Relaxed structures: Cs2LiAuF6

Shear strain was applied to Cs2LiAuF6 between [110] and [001]. The strain is the decrease of the right angle between them, in hundredths of a radian. Indices refer to the conventional cell of the ordered crystal (I4/mmm). Only the atoms relaxed in the strained cells.

Cs2LiAuF6 (I4/mmm), relaxed in r2SCAN (our DFT code):
{"group": "I4/mmm", "cell": {"a": 6.091, "c": 9.426}, "sites": [["Au", "2b", 0, 0, 0.5], ["Cs", "4d", 0, 0.5, 0.25], ["F", "4e", 0, 0, 0.1926], ["F", "8h", 0.2252, 0.2252, 0.5], ["Li", "2a", 0, 0, 0]]}

Cs2LiAuF6 (I4/mmm), relaxed in PBEsol (our DFT code):
{"group": "I4/mmm", "cell": {"a": 6.074, "c": 9.409}, "sites": [["Au", "2b", 0, 0, 0.5], ["Cs", "4d", 0, 0.5, 0.25], ["F", "4e", 0, 0, 0.1929], ["F", "8h", 0.2255, 0.2255, 0.5], ["Li", "2a", 0, 0, 0]]}

Cs2LiAuF6 (I4/mmm), relaxed in LDA (GPAW):
{"group": "I4/mmm", "cell": {"a": 5.878, "c": 9.124}, "sites": [["Au", "2b", 0, 0, 0.5], ["Cs", "4d", 0, 0.5, 0.25], ["F", "4e", 0, 0, 0.2013], ["F", "8h", 0.2353, 0.2353, 0.5], ["Li", "2a", 0, 0, 0]]}

Cs2LiAuF6 (I4/mmm), relaxed in r2SCAN+D3(BJ) (our DFT code):
{"group": "I4/mmm", "cell": {"a": 6.034, "c": 9.379}, "sites": [["Au", "2b", 0, 0, 0.5], ["Cs", "4d", 0, 0.5, 0.25], ["F", "4e", 0, 0, 0.1939], ["F", "8h", 0.2274, 0.2274, 0.5], ["Li", "2a", 0, 0, 0]]}

Cs2LiAuF6 (I4/mmm), +2.25% shear strain between [110] and [001], relaxed in r2SCAN (our DFT code):
{"group": "C2/m", "cell": {"a": 8.615, "b": 8.615, "c": 6.313, "beta": 131.73}, "sites": [["Au", "2b", 0, 0.5, 0], ["Cs", "4h", 0, 0.2497, 0.5], ["F", "4g", 0, 0.2748, 0], ["F", "4i", 0.1913, 0, 0.3852], ["F", "4i", 0.2261, 0.5, 0.0019], ["Li", "2a", 0, 0, 0]]}

Cs2LiAuF6 (I4/mmm), +2.25% shear strain between [110] and [001], relaxed in PBEsol (our DFT code):
{"group": "C2/m", "cell": {"a": 8.591, "b": 8.591, "c": 6.299, "beta": 131.69}, "sites": [["Au", "2b", 0, 0.5, 0], ["Cs", "4h", 0, 0.2494, 0.5], ["F", "4g", 0, 0.2745, 0], ["F", "4i", 0.191, 0, 0.3857], ["F", "4i", 0.226, 0.5, 0.0009], ["Li", "2a", 0, 0, 0]]}

Cs2LiAuF6 (I4/mmm), +2.25% shear strain between [110] and [001], relaxed in r2SCAN+D3(BJ) (our DFT code):
{"group": "C2/m", "cell": {"a": 8.534, "b": 8.534, "c": 6.269, "beta": 131.59}, "sites": [["Au", "2b", 0, 0.5, 0], ["Cs", "4h", 0, 0.2499, 0.5], ["F", "4g", 0, 0.2727, 0], ["F", "4i", 0.1928, 0, 0.3877], ["F", "4i", 0.2285, 0.5, 0.0025], ["Li", "2a", 0, 0, 0]]}

Cs2LiAuF6 (I4/mmm), +4.5% shear strain between [110] and [001], relaxed in r2SCAN (our DFT code):
{"group": "C2/m", "cell": {"a": 8.617, "b": 8.615, "c": 6.241, "beta": 131.02}, "sites": [["Au", "2b", 0, 0.5, 0], ["Cs", "4h", 0, 0.2494, 0.5], ["F", "4g", 0, 0.2748, 0], ["F", "4i", 0.19, 0, 0.3851], ["F", "4i", 0.227, 0.5, 0.0039], ["Li", "2a", 0, 0, 0]]}

Cs2LiAuF6 (I4/mmm), +4.5% shear strain between [110] and [001], relaxed in PBEsol (our DFT code):
{"group": "C2/m", "cell": {"a": 8.593, "b": 8.591, "c": 6.228, "beta": 130.99}, "sites": [["Au", "2b", 0, 0.5, 0], ["Cs", "4h", 0, 0.2488, 0.5], ["F", "4g", 0, 0.2745, 0], ["F", "4i", 0.1892, 0, 0.3857], ["F", "4i", 0.2263, 0.5, 0.0019], ["Li", "2a", 0, 0, 0]]}

Cs2LiAuF6 (I4/mmm), +4.5% shear strain between [110] and [001], relaxed in r2SCAN+D3(BJ) (our DFT code):
{"group": "C2/m", "cell": {"a": 8.536, "b": 8.534, "c": 6.198, "beta": 130.88}, "sites": [["Au", "2b", 0, 0.5, 0], ["Cs", "4h", 0, 0.2497, 0.5], ["F", "4g", 0, 0.2727, 0], ["F", "4i", 0.1917, 0, 0.3877], ["F", "4i", 0.2295, 0.5, 0.0049], ["Li", "2a", 0, 0, 0]]}

Cs2LiAuF6 (I4/mmm), +6.75% shear strain between [110] and [001], relaxed in r2SCAN (our DFT code):
{"group": "C2/m", "cell": {"a": 8.62, "b": 8.615, "c": 6.17, "beta": 130.32}, "sites": [["Au", "2b", 0, 0.5, 0], ["Cs", "4h", 0, 0.249, 0.5], ["F", "4g", 0, 0.2748, 0], ["F", "4i", 0.1888, 0, 0.3851], ["F", "4i", 0.2277, 0.5, 0.0057], ["Li", "2a", 0, 0, 0]]}

Cs2LiAuF6 (I4/mmm), +6.75% shear strain between [110] and [001], relaxed in PBEsol (our DFT code):
{"group": "C2/m", "cell": {"a": 8.595, "b": 8.591, "c": 6.156, "beta": 130.28}, "sites": [["Au", "2b", 0, 0.5, 0], ["Cs", "4h", 0, 0.2483, 0.5], ["F", "4g", 0, 0.2745, 0], ["F", "4i", 0.1875, 0, 0.3856], ["F", "4i", 0.2266, 0.5, 0.0027], ["Li", "2a", 0, 0, 0]]}

Cs2LiAuF6 (I4/mmm), +6.75% shear strain between [110] and [001], relaxed in LDA (GPAW):
{"group": "C2/m", "cell": {"a": 8.319, "b": 8.314, "c": 5.963, "beta": 130.23}, "sites": [["Au", "2b", 0, 0.5, 0], ["Cs", "4h", 0, 0.25, 0.5], ["F", "4g", 0, 0.2648, 0], ["F", "4i", 0.1985, 0, 0.4025], ["F", "4i", 0.2385, 0.5, 0.0075], ["Li", "2a", 0, 0, 0]]}

Cs2LiAuF6 (I4/mmm), +6.75% shear strain between [110] and [001], relaxed in r2SCAN+D3(BJ) (our DFT code):
{"group": "C2/m", "cell": {"a": 8.539, "b": 8.534, "c": 6.127, "beta": 130.18}, "sites": [["Au", "2b", 0, 0.5, 0], ["Cs", "4h", 0, 0.2496, 0.5], ["F", "4g", 0, 0.2727, 0], ["F", "4i", 0.1906, 0, 0.3876], ["F", "4i", 0.2304, 0.5, 0.0071], ["Li", "2a", 0, 0, 0]]}
